Computed properties of Ga5AlBi6 (P3m1)

Ga5AlBi6 was built from Ga5AlN6 (P3m1; itself made from GaN by substitution) by replacing N by Bi.

How was it computed?
PBEsol: plane-wave DFT (VASP), gave the structure
PET-OMAD-S: machine-learned potential, relaxed for itself

Computing times, on virtual CPUs of a shared server
Method | k-points | One run
PBEsol (VASP) | 7×7×1 | not given
r2SCAN (GPAW) | 7×7×1 | 5.6 min on 8 CPUs
PET-OMAD-S | n/a | under 1 s on 1 CPU
One run is the wall time to compute the 12-atom cell from scratch, at fixed geometry with those k-points, plus any analysis of its bands, orbitals and charges, which differs between methods.

Where are the atoms?
data_Ga5AlBi6
_symmetry_space_group_name_H-M 'P3m1'
_symmetry_Int_Tables_number 156
_cell_length_a 4.472
_cell_length_b 4.472
_cell_length_c 21.986
_cell_angle_alpha 90
_cell_angle_beta 90
_cell_angle_gamma 120
loop_
_atom_site_label
_atom_site_fract_x
_atom_site_fract_y
_atom_site_fract_z
Bi1 0.3333 0.6667 0.7077
Bi2 0 0 0.8756
Bi3 0.3333 0.6667 0.3749
Bi4 0 0 0.541
Bi5 0.3333 0.6667 0.0419
Bi6 0 0 0.2082
Al1 0.3333 0.6667 0.8336
Ga1 0 0 0.666
Ga2 0.3333 0.6667 0.5
Ga3 0 0 0.3334
Ga4 0.3333 0.6667 0.167
Ga5 0 0 0.0007

What does the calculation predict?
Property | PBEsol | PET-OMAD-S
Formation energy (eV/atom) | 0.084 | 0.071
Volume per atom (Å³) | 31.74 | 31.70
Bulk modulus (GPa) | n/a | 38

It has no band gap in PBEsol.

What is known of its stability?
At 0 K, PET-OMAD-S finds no imaginary vibration in a supercell of 48 atoms. In PBEsol it is unstable against its elements.